Relaxed structures: Y8Al

Films of Y8Al with (110) faces were cut to different thicknesses. Each has the bulk's composition, and bare surfaces. Indices refer to the conventional cell of the ordered crystal (I4/mmm). On the cubic axes of the simpler crystal in which Al and Y aren't told apart, (110) is of the type {100}. The in-plane lattice was held at the bulk's, and all atoms relaxed.

The (110) surface of Y8Al (I4/mmm), 7.4 Å film, relaxed in r2SCAN (VASP):
9
Lattice="7.988 0.0704 0 -1.4716 4.5502 0 0 0 17.8951" pbc="T T F"
Y 0 0 6.632
Y 4.967 1.607 6.703
Y 1.549 3.014 6.703
Y 2.432 0.787 8.948
Al -0.736 2.275 8.948
Y 4.084 3.834 8.948
Y 4.967 1.607 11.192
Y 1.549 3.014 11.192
Y 0 0 11.263

The (110) surface of Y8Al (I4/mmm), 7.4 Å film, relaxed in PBEsol (VASP):
9
Lattice="7.7543 0.0005 0 -1.4683 4.5399 0 0 0 17.8951" pbc="T T F"
Y 0 0 6.672
Y 4.792 1.55 6.72
Y 1.494 2.991 6.72
Y 2.345 0.758 8.948
Al -0.734 2.27 8.948
Y 3.941 3.782 8.948
Y 0 0 11.223
Y 4.792 1.55 11.175
Y 1.494 2.991 11.175

The (110) surface of Y8Al (I4/mmm), 14.8 Å film, relaxed in r2SCAN (VASP):
18
Lattice="7.988 0.0704 0 -1.4716 4.5502 0 0 0 25.2728" pbc="T T F"
Y 0 0 6.491
Y 4.929 1.594 6.601
Y 1.587 3.026 6.601
Al -0.736 2.275 8.779
Y 2.325 0.752 8.854
Y 4.191 3.869 8.854
Y 0 0 11.248
Y 4.851 1.569 11.363
Y 1.665 3.052 11.363
Y 2.401 0.777 13.909
Y 4.115 3.844 13.909
Y -0.736 2.275 14.025
Y 4.927 1.593 16.418
Y 1.59 3.027 16.418
Al 0 0 16.493
Y 2.323 0.751 18.672
Y 4.193 3.869 18.672
Y -0.736 2.275 18.782

The (110) surface of Y8Al (I4/mmm), 22.1 Å film, relaxed in r2SCAN (VASP):
27
Lattice="7.988 0.0704 0 -1.4716 4.5502 0 0 0 32.6505" pbc="T T F"
Y 0 0 6.336
Y 4.928 1.594 6.421
Y 1.589 3.027 6.421
Al -0.736 2.275 8.624
Y 2.326 0.752 8.688
Y 4.19 3.868 8.688
Y 0 0 11.083
Y 4.849 1.568 11.212
Y 1.668 3.052 11.212
Y 2.42 0.783 13.776
Y 4.096 3.838 13.776
Y -0.736 2.275 13.902
Al 0 0 16.325
Y 4.988 1.613 16.325
Y 1.528 3.007 16.325
Y -0.736 2.275 18.748
Y 2.42 0.783 18.875
Y 4.096 3.838 18.875
Y 4.849 1.568 21.439
Y 1.668 3.052 21.439
Y 0 0 21.567
Y 2.326 0.752 23.963
Al -0.736 2.275 24.026
Y 4.19 3.868 23.963
Y 4.928 1.594 26.229
Y 1.589 3.027 26.229
Y 0 0 26.314

The (110) surface of Y8Al (I4/mmm), 22.1 Å film, relaxed in PBEsol (VASP):
27
Lattice="7.7543 0.0005 0 -1.4683 4.5399 0 0 0 32.6505" pbc="T T F"
Y 0 0 6.687
Y 4.763 1.541 6.726
Y 1.523 3 6.726
Al -0.734 2.27 8.9
Y 2.287 0.74 8.967
Y 3.999 3.801 8.967
Y 0 0 11.296
Y 4.707 1.522 11.414
Y 1.579 3.018 11.414
Y 2.331 0.754 13.891
Y 3.955 3.786 13.891
Y -0.734 2.27 13.968
Al 0 0 16.325
Y 4.808 1.555 16.325
Y 1.478 2.985 16.325
Y -0.734 2.27 18.683
Y 2.331 0.754 18.759
Y 3.955 3.786 18.759
Y 4.707 1.522 21.237
Y 1.579 3.018 21.237
Y 0 0 21.354
Y 2.287 0.74 23.684
Y 3.999 3.801 23.684
Al -0.734 2.27 23.751
Y 4.763 1.541 25.924
Y 1.523 3 25.924
Y 0 0 25.964
